MgNiZn8O10 (Cm)

The starting structure is that of MgZn4O5 (P3m1), with the Mg on one of its sites replaced by Ni.

Method
VASP relaxed the atoms and the lattice in PBE+U, with PBE PAW potentials (O, Mg, Ni_pv, Zn), a 520 eV cutoff, Gaussian smearing of 0.05 eV, U = 6.2 eV on Ni d and 8×8×1 k-points along the computed cell's own vectors. r2SCAN was run once at that geometry, with no U, from the same starting spins. The spins are collinear and spin–orbit coupling is left out, so no moment has an orbital part. An atom's moment is the part within a sphere round it, so the atoms' moments needn't add up to the cell's. In a test, such moments on V to Ni lay typically 0.2 to 0.4 μB from measured ordered moments.

Computing times, on virtual CPUs of a shared Intel Xeon server
Method | k-points | Work | Runs | Total CPU time
PBE+U (VASP) | 8×8×1 | 1 cell of 20 atoms, relaxed | 33 | 18 h
r2SCAN (VASP) | 8×8×1 | 1 cell of 20 atoms, fixed geometry | 1 | 3.8 h
A total includes any relaxation, mostly from another method's geometry, and further runs for band edges, spin states, other properties or references, whose cells and meshes can differ.

The PBE+U formation energy is against the pure elements, each relaxed by the same method but with no U on Ni. It includes the fitted corrections of Wang et al. (2021) that the Materials Project uses: −0.687 eV for each O and −2.541 eV for each Ni. In a test on known compounds, such values lay typically 0.05 eV per atom from measured enthalpies, and over 0.18 in one case of ten. It doesn't show whether the crystal is stable against other compounds.

Structure
The crystal is monoclinic (Cm). Its 20-atom cell in fractional coordinates:
a, b, c = 3.289, 3.279, 26.426 Å; α, β, γ = 90°, 89.38°, 119.9°
O 0.9826 0.989 0.9005
O 0.0041 0.9997 0.6998
O 0.0249 0.0101 0.4992
O 0.0414 0.0183 0.2987
O 0.9573 0.9763 0.0991
O 0.3287 0.662 0.8002
O 0.3496 0.6724 0.5995
O 0.371 0.6832 0.3989
O 0.2767 0.636 0.1995
O 0.3051 0.6502 0.0015
Mg 0.2944 0.6449 0.077
Ni 0.3788 0.6871 0.2745
Zn 0.9734 0.9843 0.9765
Zn 0.9968 0.996 0.7759
Zn 0.0177 0.0065 0.5752
Zn 0.0397 0.0175 0.3746
Zn 0.9491 0.9722 0.1748
Zn 0.3202 0.6577 0.8762
Zn 0.3416 0.6684 0.6756
Zn 0.3623 0.6788 0.4749

Spin moments in μB, in the same order of atoms:
PBE+U: 0.00 0.00 0.00 0.08 0.00 0.00 0.00 0.00 0.03 0.00 0.00 1.81 0.00 0.00 0.00 0.00 0.00 0.00 0.00 0.00
r2SCAN: 0.00 0.00 0.00 0.16 0.00 0.00 0.00 0.00 0.06 0.00 0.00 1.70 0.00 0.00 0.00 0.00 0.00 0.00 0.00 0.00

Results
Property | Method and value
Net spin moment of the 20-atom cell | PBE+U gives 2.00 μB, r2SCAN gives 2.02 μB
Formation energy | PBE+U gives −1.827 eV/atom
Volume | PBE+U gives 12.35 Å³ per atom

In PBE+U the state given has parallel spins, and a gap at the computed k-points. Its spins started with sizes of 3 μB on Ni. The crystal was relaxed from a start with parallel spins. No other order was tried, so the true one is left open. While the symmetry was kept, the lowest of these states had partly filled d levels and no gap. So it was relaxed again with no symmetry, which lets the d orbitals fill otherwise. That lowered it by 40 meV per atom, and gave the structure and values here. The orders weren't compared again. Any distortions of under 0.02 Å were then averaged out. The crystal started in the space group P3m1 and ended in Cm. That change may belong to this one state at 0 K, and need not be seen in a sample.